Relaxed structures: Ga3Al3P5As

One point defect at a time was put into Ga3Al3P5As: Al vacancy (next to 1 As and 3 P); P vacancy (site 2 of 5); P interstitial. The perfect cell has 24 atoms. Its lattice was held, and the atoms relaxed.

Ga3Al3P5As (P1), relaxed in PBE (VASP):
24
Lattice="-2.2606 3.9218 6.3984 2.2606 3.9218 -6.3984 -10.1821 1.9609 -0.0033" pbc="T T T"
Al 2.207 3.922 -6.366
P -4.521 3.922 -3.989
P -7.915 5.883 -4.003
Ga -2.256 3.922 -3.192
Al -5.653 5.883 -3.205
P -5.649 1.96 -0.81
As -9.046 3.923 -0.796
P -2.278 3.922 -0.796
P -5.649 5.882 -0.81
As -9.046 7.844 -0.796
P -2.278 7.844 -0.796
Ga -3.404 1.961 -0.012
Al -6.726 3.921 0.023
Al -0.054 3.922 0.032
Ga -3.404 5.883 -0.012
Al -6.726 7.843 0.023
P -3.403 1.961 2.384
P -6.782 3.922 2.41
P -10.176 5.883 2.395
P -3.403 5.882 2.384
Ga -1.14 1.961 3.148
Ga -1.14 5.883 3.148
Ga -4.517 3.922 3.206
Al -7.914 5.883 3.193

A neutral Al vacancy (next to 1 As and 3 P) in Ga3Al3P5As (P1), 24-atom cell, spin-polarized, relaxed in PBE (VASP):
23
Lattice="-2.2606 3.9218 6.3984 2.2606 3.9218 -6.3984 -10.1821 1.9609 -0.0033" pbc="T T T"
P -4.565 3.931 -3.964
P -7.944 5.878 -4.017
P -1.141 5.878 -3.991
Ga -2.308 3.922 -3.212
Al -5.69 5.893 -3.222
Ga -9.048 7.831 -3.18
P -5.606 2.036 -0.842
As -9.075 3.903 -0.801
P -2.258 3.946 -0.794
P -5.696 5.891 -0.839
P -2.263 7.821 -0.801
As -8.804 7.816 -0.713
Ga -3.389 1.954 -0.003
Al -6.75 3.939 0.012
Al -10.187 5.918 0.029
Ga -3.47 5.895 -0.028
Al -10.187 9.731 0.016
P -6.798 3.922 2.398
P -10.201 5.869 2.398
P -3.427 5.885 2.375
Ga -1.155 5.878 3.142
Ga -4.535 3.921 3.199
Al -7.937 5.88 3.173

A neutral P vacancy (site 2 of 5) in Ga3Al3P5As (P1), 24-atom cell, spin-polarized, relaxed in PBE (VASP):
23
Lattice="-2.2606 3.9218 6.3984 2.2606 3.9218 -6.3984 -10.1821 1.9609 -0.0033" pbc="T T T"
P -7.966 5.933 -4.083
P -4.521 3.919 -3.988
Al -5.685 5.88 -3.261
Ga -2.249 3.955 -3.203
P -5.484 1.9 -0.785
As -9.071 3.948 -0.801
P -2.23 3.894 -0.804
P -5.737 5.875 -0.839
As -9.15 8.032 -0.745
Al -0.433 0.184 -0.077
Ga -3.095 1.741 -0.028
Al -6.689 3.831 0.028
Ga -3.532 5.664 0.046
Al -10.183 5.966 0.036
Al -6.764 7.898 0.023
P -3.362 1.96 2.377
P -6.748 3.909 2.427
P -10.156 5.895 2.412
P -3.389 5.889 2.397
Ga -11.286 7.879 3.134
Ga -1.137 1.98 3.209
Al -7.892 5.869 3.218
Ga -4.461 3.888 3.257

A neutral P interstitial in Ga3Al3P5As (P1), 24-atom cell, relaxed in PBE (VASP):
25
Lattice="-2.2606 3.9218 6.3984 2.2606 3.9218 -6.3984 -10.1821 1.9609 -0.0033" pbc="T T T"
Al 2.095 4.059 -6.131
P -4.352 3.888 -3.97
P -7.637 5.728 -3.797
Ga -2.13 3.912 -3.22
Ga -8.964 3.883 -3.088
Al -5.42 5.812 -3.116
Ga -8.481 7.702 -2.728
P -5.845 1.949 -0.917
P -2.33 3.947 -0.858
As -9.063 3.937 -0.661
P -5.63 5.898 -0.745
As -9.192 7.824 -0.448
Ga -3.614 1.986 -0.293
Ga -3.382 5.917 -0.014
Al -6.725 3.939 0.052
Al -6.787 7.827 0.073
Al -0.238 3.782 0.228
P -1.705 2.037 1.743
P -3.79 2.036 2.096
P -6.747 3.932 2.428
P -3.243 5.907 2.383
P -10.063 5.884 2.56
Ga -4.499 4.035 3.198
Al -7.819 5.914 3.154
P -4.554 3.958 5.578
